Trigonal SnSi5 from first principles

SnSi5 was built from GeSi5 (P3m1; itself made from Si by substitution) by replacing Ge by Sn.

Our DFT code relaxed the cell in PBE, with our DFT code's soft PAW datasets, plane waves to 420 eV, Gaussian smearing of 0.1 eV. That geometry also served for G0W0@PBE (VASP) and r2SCAN (VASP). A copy was also relaxed with the machine-learned potential SevenNet-l3i5.

Computing times, on virtual CPUs of a shared Intel Xeon (Granite Rapids) server
Method | k-points | One run
PBE (our DFT code) | 8×8×3 | 26 s on 1 CPU
r2SCAN (VASP) | 8×8×3 | not given
HSE06 (our DFT code) | 5×5×2 | 2.1 min on 1 CPU
G0W0@PBE (VASP) | 4×4×1 | not given
SevenNet-l3i5 | n/a | under 1 s on 1 CPU
One run is the wall time to compute the 6-atom cell from scratch, at fixed geometry with those k-points, plus any analysis of its bands, orbitals and charges, which differs between methods.

The G0W0@PBE k-mesh misses a band edge, which was reached by a step of 0.08 eV along the PBE bands.

The crystal is trigonal, P3m1 (No. 156), with a = 4.001 Å, c = 9.850 Å. Its sites are Si 1a (0, 0, 0.741), 1b (1/3, 2/3, 0.816), 1c (2/3, 1/3, 0.425), 1a (0, 0, 0.500), 1c (2/3, 1/3, 0.186); Sn 1b (1/3, 2/3, 0.082).

Property | Method and value
Band gap (eV) | PBE gives 0.09, G0W0@PBE gives 0.53, r2SCAN gives 0.24
Formation energy (eV/atom) | PBE gives 0.111, SevenNet-l3i5 gives 0.123
Volume per atom (Å³) | PBE gives 22.76, SevenNet-l3i5 gives 22.69
Bulk modulus (GPa) | PBE gives 74, SevenNet-l3i5 gives 69
Shear modulus (GPa) | PBE gives 48, SevenNet-l3i5 gives 37
Highest TO phonon at Γ (cm⁻¹) | PBE gives 477, SevenNet-l3i5 gives 422

At 0 K, PBE finds no imaginary vibration at the zone centre. In PBE it is unstable against its elements.